Relaxed structures: TaNbNi

In TaNbNi, one Ni atom in 12 was replaced by Mn, Pd or Pt. All runs used one cell of 36 atoms, in which the atoms and the lattice relaxed.

TaNbNi (Fmmm), relaxed in BEEF-vdW (VASP):
{"group": "Fmmm", "cell": {"a": 4.882, "b": 8.753, "c": 8.897}, "sites": [["Nb", "8h", 0, 0.1573, 0.5], ["Ni", "8f", 0.25, 0.25, 0.25], ["Ta", "8i", 0, 0, 0.1587]]}

Mn substituting for Ni in TaNbNi (Fmmm), 1 in 12, relaxed in r2SCAN (our DFT code):
{"group": "C222", "cell": {"a": 8.827, "b": 14.642, "c": 8.655}, "sites": [["Mn", "2a", 0, 0, 0], ["Nb", "4k", 0.25, 0.25, 0.593], ["Nb", "4k", 0.25, 0.25, 0.9088], ["Nb", "8l", 0.2473, 0.0831, 0.0918], ["Nb", "8l", 0.2499, 0.0838, 0.4087], ["Ni", "2b", 0, 0.5, 0], ["Ni", "2c", 0, 0.5, 0.5], ["Ni", "2d", 0, 0, 0.5], ["Ni", "4g", 0, 0.1686, 0], ["Ni", "4g", 0, 0.3345, 0], ["Ni", "4h", 0, 0.1673, 0.5], ["Ni", "4h", 0, 0.3335, 0.5], ["Ta", "8l", 0.0895, 0.0837, 0.751], ["Ta", "8l", 0.0909, 0.251, 0.2495], ["Ta", "8l", 0.0909, 0.4168, 0.75]]}

Mn substituting for Ni in TaNbNi (Fmmm), 1 in 12, relaxed in PBEsol (our DFT code):
{"group": "C222", "cell": {"a": 8.761, "b": 14.527, "c": 8.627}, "sites": [["Mn", "2a", 0, 0, 0], ["Nb", "4k", 0.25, 0.25, 0.5933], ["Nb", "4k", 0.25, 0.25, 0.9088], ["Nb", "8l", 0.2476, 0.0831, 0.0923], ["Nb", "8l", 0.25, 0.0839, 0.4086], ["Ni", "2b", 0, 0.5, 0], ["Ni", "2c", 0, 0.5, 0.5], ["Ni", "2d", 0, 0, 0.5], ["Ni", "4g", 0, 0.1681, 0], ["Ni", "4g", 0, 0.3344, 0], ["Ni", "4h", 0, 0.1673, 0.5], ["Ni", "4h", 0, 0.3334, 0.5], ["Ta", "8l", 0.0901, 0.0836, 0.7505], ["Ta", "8l", 0.0911, 0.4167, 0.7498], ["Ta", "8l", 0.0911, 0.2508, 0.2494]]}

Mn substituting for Ni in TaNbNi (Fmmm), 1 in 12, relaxed in BEEF-vdW (VASP):
{"group": "C222", "cell": {"a": 8.871, "b": 14.729, "c": 8.738}, "sites": [["Mn", "2a", 0, 0, 0], ["Nb", "4k", 0.25, 0.25, 0.5938], ["Nb", "4k", 0.25, 0.25, 0.9085], ["Nb", "8l", 0.2474, 0.083, 0.0925], ["Nb", "8l", 0.2499, 0.0839, 0.4082], ["Ni", "2b", 0, 0.5, 0], ["Ni", "2c", 0, 0.5, 0.5], ["Ni", "2d", 0, 0, 0.5], ["Ni", "4g", 0, 0.168, 0], ["Ni", "4g", 0, 0.3344, 0], ["Ni", "4h", 0, 0.1673, 0.5], ["Ni", "4h", 0, 0.3334, 0.5], ["Ta", "8l", 0.0903, 0.0835, 0.7508], ["Ta", "8l", 0.0913, 0.4167, 0.7499], ["Ta", "8l", 0.0914, 0.2507, 0.2495]]}

Mn substituting for Ni in TaNbNi (Fmmm), 1 in 12, relaxed in HSE06 (our DFT code):
{"group": "C222", "cell": {"a": 8.818, "b": 14.665, "c": 8.603}, "sites": [["Mn", "2a", 0, 0, 0], ["Nb", "4k", 0.25, 0.25, 0.593], ["Nb", "4k", 0.25, 0.25, 0.908], ["Nb", "8l", 0.2457, 0.0831, 0.0909], ["Nb", "8l", 0.25, 0.0837, 0.4082], ["Ni", "2b", 0, 0.5, 0], ["Ni", "2c", 0, 0.5, 0.5], ["Ni", "2d", 0, 0, 0.5], ["Ni", "4g", 0, 0.1698, 0], ["Ni", "4g", 0, 0.3351, 0], ["Ni", "4h", 0, 0.1673, 0.5], ["Ni", "4h", 0, 0.3337, 0.5], ["Ta", "8l", 0.0888, 0.0838, 0.7523], ["Ta", "8l", 0.0913, 0.2517, 0.2497], ["Ta", "8l", 0.0914, 0.4169, 0.7502]]}

Pd substituting for Ni in TaNbNi (Fmmm), 1 in 12, relaxed in r2SCAN (our DFT code):
{"group": "C222", "cell": {"a": 8.874, "b": 14.611, "c": 8.705}, "sites": [["Nb", "4k", 0.25, 0.25, 0.59], ["Nb", "4k", 0.25, 0.25, 0.9059], ["Nb", "8l", 0.2439, 0.4142, 0.0931], ["Nb", "8l", 0.249, 0.4168, 0.4072], ["Ni", "2b", 0, 0.5, 0], ["Ni", "2c", 0, 0.5, 0.5], ["Ni", "2d", 0, 0, 0.5], ["Ni", "4g", 0, 0.1696, 0], ["Ni", "4g", 0, 0.3337, 0], ["Ni", "4h", 0, 0.1672, 0.5], ["Ni", "4h", 0, 0.3334, 0.5], ["Pd", "2a", 0, 0, 0], ["Ta", "8l", 0.0906, 0.2502, 0.25], ["Ta", "8l", 0.0908, 0.4167, 0.7492], ["Ta", "8l", 0.092, 0.0858, 0.744]]}

Pd substituting for Ni in TaNbNi (Fmmm), 1 in 12, relaxed in PBEsol (our DFT code):
{"group": "C222", "cell": {"a": 8.809, "b": 14.507, "c": 8.669}, "sites": [["Nb", "4k", 0.25, 0.25, 0.5903], ["Nb", "4k", 0.25, 0.25, 0.9058], ["Nb", "8l", 0.2441, 0.4142, 0.0935], ["Nb", "8l", 0.2492, 0.4168, 0.4071], ["Ni", "2b", 0, 0.5, 0], ["Ni", "2c", 0, 0.5, 0.5], ["Ni", "2d", 0, 0, 0.5], ["Ni", "4g", 0, 0.1695, 0], ["Ni", "4g", 0, 0.3337, 0], ["Ni", "4h", 0, 0.1672, 0.5], ["Ni", "4h", 0, 0.3334, 0.5], ["Pd", "2a", 0, 0, 0], ["Ta", "8l", 0.0909, 0.2502, 0.2501], ["Ta", "8l", 0.091, 0.4167, 0.7493], ["Ta", "8l", 0.0925, 0.0858, 0.7442]]}

Pd substituting for Ni in TaNbNi (Fmmm), 1 in 12, relaxed in BEEF-vdW (VASP):
{"group": "C222", "cell": {"a": 8.921, "b": 14.707, "c": 8.781}, "sites": [["Nb", "4k", 0.25, 0.25, 0.5905], ["Nb", "4k", 0.25, 0.25, 0.9053], ["Nb", "8l", 0.244, 0.4141, 0.0938], ["Nb", "8l", 0.2493, 0.4168, 0.4067], ["Ni", "2b", 0, 0.5, 0], ["Ni", "2c", 0, 0.5, 0.5], ["Ni", "2d", 0, 0, 0.5], ["Ni", "4g", 0, 0.1694, 0], ["Ni", "4g", 0, 0.3335, 0], ["Ni", "4h", 0, 0.1672, 0.5], ["Ni", "4h", 0, 0.3334, 0.5], ["Pd", "2a", 0, 0, 0], ["Ta", "8l", 0.0912, 0.2501, 0.2501], ["Ta", "8l", 0.0912, 0.4167, 0.7492], ["Ta", "8l", 0.0929, 0.0858, 0.7441]]}

Pd substituting for Ni in TaNbNi (Fmmm), 1 in 12, relaxed in HSE06 (our DFT code):
{"group": "C222", "cell": {"a": 8.864, "b": 14.598, "c": 8.676}, "sites": [["Nb", "4k", 0.25, 0.25, 0.5897], ["Nb", "4k", 0.25, 0.25, 0.9049], ["Nb", "8l", 0.244, 0.414, 0.0929], ["Nb", "8l", 0.2489, 0.4168, 0.4068], ["Ni", "2b", 0, 0.5, 0], ["Ni", "2c", 0, 0.5, 0.5], ["Ni", "2d", 0, 0, 0.5], ["Ni", "4g", 0, 0.1695, 0], ["Ni", "4g", 0, 0.3337, 0], ["Ni", "4h", 0, 0.1672, 0.5], ["Ni", "4h", 0, 0.3334, 0.5], ["Pd", "2a", 0, 0, 0], ["Ta", "8l", 0.0907, 0.2503, 0.25], ["Ta", "8l", 0.0907, 0.4167, 0.7491], ["Ta", "8l", 0.0918, 0.0858, 0.7439]]}

Pt substituting for Ni in TaNbNi (Fmmm), 1 in 12, relaxed in r2SCAN (our DFT code):
{"group": "C222", "cell": {"a": 8.876, "b": 14.625, "c": 8.709}, "sites": [["Nb", "4k", 0.25, 0.25, 0.5904], ["Nb", "4k", 0.25, 0.25, 0.9065], ["Nb", "8l", 0.2438, 0.4142, 0.0937], ["Nb", "8l", 0.2489, 0.4166, 0.4077], ["Ni", "2b", 0, 0.5, 0], ["Ni", "2c", 0, 0.5, 0.5], ["Ni", "2d", 0, 0, 0.5], ["Ni", "4g", 0, 0.1699, 0], ["Ni", "4g", 0, 0.3336, 0], ["Ni", "4h", 0, 0.1673, 0.5], ["Ni", "4h", 0, 0.3333, 0.5], ["Pt", "2a", 0, 0, 0], ["Ta", "8l", 0.0904, 0.4166, 0.7492], ["Ta", "8l", 0.0905, 0.25, 0.2501], ["Ta", "8l", 0.0924, 0.0857, 0.7438]]}

Pt substituting for Ni in TaNbNi (Fmmm), 1 in 12, relaxed in PBEsol (our DFT code):
{"group": "C222", "cell": {"a": 8.812, "b": 14.52, "c": 8.674}, "sites": [["Nb", "4k", 0.25, 0.25, 0.5907], ["Nb", "4k", 0.25, 0.25, 0.9064], ["Nb", "8l", 0.2439, 0.4142, 0.0941], ["Nb", "8l", 0.2491, 0.4166, 0.4077], ["Ni", "2b", 0, 0.5, 0], ["Ni", "2c", 0, 0.5, 0.5], ["Ni", "2d", 0, 0, 0.5], ["Ni", "4g", 0, 0.1698, 0], ["Ni", "4g", 0, 0.3336, 0], ["Ni", "4h", 0, 0.1673, 0.5], ["Ni", "4h", 0, 0.3333, 0.5], ["Pt", "2a", 0, 0, 0], ["Ta", "8l", 0.0905, 0.4166, 0.7493], ["Ta", "8l", 0.0908, 0.25, 0.2501], ["Ta", "8l", 0.093, 0.0857, 0.7439]]}

Pt substituting for Ni in TaNbNi (Fmmm), 1 in 12, relaxed in BEEF-vdW (VASP):
{"group": "C222", "cell": {"a": 8.924, "b": 14.718, "c": 8.784}, "sites": [["Nb", "4k", 0.25, 0.25, 0.5911], ["Nb", "4k", 0.25, 0.25, 0.906], ["Nb", "8l", 0.2441, 0.4142, 0.0943], ["Nb", "8l", 0.2492, 0.4166, 0.4073], ["Ni", "2b", 0, 0.5, 0], ["Ni", "2c", 0, 0.5, 0.5], ["Ni", "2d", 0, 0, 0.5], ["Ni", "4g", 0, 0.1697, 0], ["Ni", "4g", 0, 0.3335, 0], ["Ni", "4h", 0, 0.1673, 0.5], ["Ni", "4h", 0, 0.3333, 0.5], ["Pt", "2a", 0, 0, 0], ["Ta", "8l", 0.0908, 0.4166, 0.7493], ["Ta", "8l", 0.0911, 0.2499, 0.2502], ["Ta", "8l", 0.0932, 0.0856, 0.7442]]}

Pt substituting for Ni in TaNbNi (Fmmm), 1 in 12, relaxed in HSE06 (our DFT code):
{"group": "C222", "cell": {"a": 8.863, "b": 14.613, "c": 8.682}, "sites": [["Nb", "4k", 0.25, 0.25, 0.5905], ["Nb", "4k", 0.25, 0.25, 0.9059], ["Nb", "8l", 0.2442, 0.4141, 0.0935], ["Nb", "8l", 0.2487, 0.4165, 0.4074], ["Ni", "2b", 0, 0.5, 0], ["Ni", "2c", 0, 0.5, 0.5], ["Ni", "2d", 0, 0, 0.5], ["Ni", "4g", 0, 0.1697, 0], ["Ni", "4g", 0, 0.3335, 0], ["Ni", "4h", 0, 0.1673, 0.5], ["Ni", "4h", 0, 0.3332, 0.5], ["Pt", "2a", 0, 0, 0], ["Ta", "8l", 0.0903, 0.4164, 0.7492], ["Ta", "8l", 0.0906, 0.25, 0.2501], ["Ta", "8l", 0.0923, 0.0856, 0.7439]]}
